Relaxed structures: MgSO4

In MgSO4, one Mg atom in 4 was replaced by Li or Ag. All runs used one cell of 24 atoms, in which the atoms and the lattice relaxed.

MgSO4 (Pmn21), relaxed in r2SCAN:
{"group": "Pmn2_1", "cell": {"a": 5.907, "b": 4.701, "c": 4.624}, "sites": [["Mg", "2a", 0, 0.0736, 0.0012], ["O", "2a", 0, 0.3724, 0.3334], ["O", "2a", 0, 0.6952, 0.7437], ["O", "4b", 0.1992, 0.8222, 0.3033], ["S", "2a", 0, 0.6669, 0.4291]]}

MgSO4 (Pmn21), relaxed in r2SCAN+D3(BJ):
{"group": "Pmn2_1", "cell": {"a": 5.88, "b": 4.677, "c": 4.601}, "sites": [["Mg", "2a", 0, 0.0728, 0.0004], ["O", "2a", 0, 0.369, 0.3341], ["O", "2a", 0, 0.6937, 0.7452], ["O", "4b", 0.1999, 0.8206, 0.3026], ["S", "2a", 0, 0.665, 0.4292]]}

Li substituting for Mg in MgSO4 (Pmn21), 1 in 4, spin-polarized, relaxed in r2SCAN:
24
Lattice="0 4.7245 4.6927 0 -4.6514 4.6178 5.9341 0.0365 4.6552" pbc="T T T"
S 0 1.548 2.653
O 0 -1.713 3.072
O 0 2.954 3.094
O 1.197 0.879 3.222
Li 0 -0.344 4.746
Mg 0 4.376 4.679
S 2.967 -1.506 4.991
O 2.974 -2.91 5.403
O 2.96 1.778 5.44
O 1.823 -0.795 5.61
O 4.174 -0.807 5.554
O 1.76 3.881 5.591
O 0 -3.238 5.813
O 0 1.512 5.841
Mg 2.964 -4.305 6.94
Mg 2.97 0.383 6.977
S 0 1.637 7.282
O 4.759 -3.786 7.845
O 1.175 0.902 7.882
O 4.737 0.916 7.877
O 2.979 -1.336 8.191
O 2.955 3.352 8.228
S 2.968 -1.47 9.647
O 4.111 -0.758 10.265

Li substituting for Mg in MgSO4 (Pmn21), 1 in 4, spin-polarized, relaxed in PBEsol:
24
Lattice="0 4.7376 4.7011 0 -4.6703 4.6321 5.9509 0.0336 4.6666" pbc="T T T"
S 0 1.546 2.661
O 0 -1.723 3.079
O 0 2.961 3.095
O 1.202 0.871 3.235
Li 0 -0.353 4.746
Mg 0 4.382 4.681
S 2.976 -1.508 5.004
O 2.982 -2.921 5.414
O 2.969 1.783 5.448
O 1.827 -0.792 5.627
O 4.188 -0.805 5.574
O 1.763 3.899 5.608
O 0 -3.261 5.827
O 0 1.504 5.851
Mg 2.972 -4.315 6.963
Mg 2.979 0.389 6.997
S 0 1.633 7.301
O 4.771 -3.814 7.872
O 1.18 0.89 7.906
O 4.749 0.905 7.901
O 2.985 -1.342 8.207
O 2.966 3.362 8.242
S 2.975 -1.475 9.671
O 4.124 -0.758 10.293

Li substituting for Mg in MgSO4 (Pmn21), 1 in 4, spin-polarized, relaxed in r2SCAN+D3(BJ):
24
Lattice="0 4.6933 4.657 0 -4.6327 4.5947 5.9023 0.0303 4.6259" pbc="T T T"
S 0 1.543 2.641
O 0 -1.689 3.057
O 0 2.95 3.075
O 1.195 0.876 3.212
Mg 0 4.347 4.647
Li 0 -0.344 4.71
S 2.945 -1.514 4.957
O 2.954 -2.916 5.366
O 2.948 1.746 5.397
O 4.149 -0.814 5.524
O 1.8 -0.805 5.573
O 1.753 3.848 5.555
O 0 -3.225 5.779
O 0 1.502 5.796
Mg 2.949 -4.292 6.905
Mg 2.954 0.371 6.936
S 0 1.629 7.236
O 4.729 -3.767 7.806
O 1.174 0.896 7.837
O 4.707 0.906 7.837
O 2.963 -1.349 8.128
O 2.939 3.314 8.159
S 2.957 -1.483 9.583
O 4.102 -0.775 10.199

Li substituting for Mg in MgSO4 (Pmn21), 1 in 4, spin-polarized, relaxed in HSE06 (doubtful: this method may have relaxed the cell to another structure than the given one):
24
Lattice="0 5.0813 5.0667 0 -4.5796 4.5598 5.9314 0.2508 4.8133" pbc="T T T"
S 0 1.584 2.68
O 0 -1.754 2.906
O 0 3.041 3.115
O 1.211 1.045 3.287
O 2.952 -1.158 3.706
Mg 0 4.86 5.125
S 2.974 -1.266 5.158
Li 0 0.014 5.201
O 2.985 -2.655 5.575
O 4.167 -0.543 5.702
O 0 -3.115 5.803
O 1.833 -0.55 5.78
O 2.946 2.175 5.828
O 1.764 4.288 5.955
O 0 1.781 6.095
Mg 3.046 -4.181 6.919
Mg 2.885 0.649 7.173
S 0 1.966 7.535
O 4.769 -3.628 7.89
O 1.162 1.203 8.143
O 4.721 1.296 8.1
O 2.98 -0.907 8.519
S 2.958 -1.015 9.971
O 4.099 -0.299 10.594

Ag substituting for Mg in MgSO4 (Pmn21), 1 in 4, spin-polarized, relaxed in r2SCAN:
24
Lattice="0 4.7446 4.6966 0 -4.6793 4.6305 6.0979 0.0327 4.6635" pbc="T T T"
S 0 1.584 2.652
O 0 -1.747 2.967
O 1.208 0.89 3.148
O 0 2.981 3.109
Mg 0 4.406 4.643
S 3.151 -1.515 4.986
Ag 0 -0.719 5.124
O 3.086 -2.907 5.401
O 3.012 1.805 5.434
O 4.364 -0.84 5.521
O 1.734 3.872 5.554
O 2.05 -0.733 5.662
O 0 -3.141 5.787
O 0 1.431 5.826
Mg 3.016 -4.247 7.006
Mg 3.082 0.464 7.039
S 0 1.6 7.291
O 4.915 -3.831 7.849
O 4.89 0.923 7.812
O 1.183 0.881 7.882
O 3.059 -1.327 8.202
O 3.039 3.384 8.235
S 2.947 -1.482 9.649
O 4.048 -0.701 10.325

Ag substituting for Mg in MgSO4 (Pmn21), 1 in 4, spin-polarized, relaxed in PBEsol:
24
Lattice="0 4.697 4.6572 0 -4.7263 4.6866 6.103 -0.0146 4.6719" pbc="T T T"
S 0 1.573 2.606
O 0 -1.765 3.034
O 1.211 0.878 3.147
O 0 2.976 3.054
Mg 0 4.332 4.638
Ag 0 -0.568 4.888
S 3.133 -1.58 5.022
O 3.101 -2.989 5.422
O 3.002 1.723 5.407
O 1.749 3.818 5.55
O 4.354 -0.894 5.564
O 2.014 -0.828 5.709
O 0 -3.26 5.812
O 0 1.394 5.864
Mg 3.093 0.381 7.039
Mg 3.01 -4.331 7.054
S 0 1.504 7.344
O 4.892 0.864 7.819
O 4.913 -3.914 7.937
O 1.19 0.798 7.923
O 3.077 -1.424 8.238
O 3.026 3.288 8.223
S 2.97 -1.595 9.694
O 4.089 -0.842 10.381

Ag substituting for Mg in MgSO4 (Pmn21), 1 in 4, spin-polarized, relaxed in r2SCAN+D3(BJ):
24
Lattice="0 4.7129 4.6647 0 -4.6563 4.6074 6.0776 0.0283 4.6361" pbc="T T T"
S 0 1.575 2.642
O 0 -1.718 2.945
O 1.207 0.886 3.141
O 0 2.974 3.089
Mg 0 4.385 4.62
S 3.141 -1.52 4.955
Ag 0 -0.72 5.095
O 3.074 -2.912 5.366
O 3.003 1.772 5.394
O 4.351 -0.845 5.492
O 1.726 3.839 5.521
O 2.04 -0.741 5.63
O 0 -3.132 5.755
O 0 1.426 5.78
Mg 3.008 -4.228 6.974
Mg 3.07 0.456 7.003
S 0 1.596 7.243
O 4.895 -3.804 7.808
O 1.182 0.881 7.837
O 4.87 0.914 7.777
O 3.048 -1.337 8.144
O 3.029 3.348 8.173
S 2.937 -1.491 9.591
O 4.038 -0.712 10.266

Ag substituting for Mg in MgSO4 (Pmn21), 1 in 4, spin-polarized, relaxed in HSE06 (doubtful: this method may have relaxed the cell to another structure than the given one):
24
Lattice="0 5.1842 5.1576 0 -4.6279 4.5951 6.0765 0.2782 4.8764" pbc="T T T"
O 0 -1.869 2.819
S 0 1.804 2.808
O 1.196 1.044 3.18
O 0 3.102 3.489
O 2.953 -1.097 3.778
Mg 0 4.516 4.85
S 3.145 -1.227 5.212
O 3.054 -2.608 5.64
O 4.41 -0.603 5.649
Ag 0 -0.413 5.611
O 0 -2.574 5.933
O 2.117 -0.396 5.943
O 3.022 2.298 5.921
O 1.666 4.303 5.93
O 0 1.727 6.142
Mg 3.012 -4.091 7.071
Mg 3.064 0.816 7.352
S 0 1.943 7.61
O 4.905 -3.713 7.912
O 4.88 1.323 8.056
O 1.172 1.193 8.193
O 3.123 -0.819 8.654
S 2.932 -0.949 10.089
O 3.96 -0.118 10.819
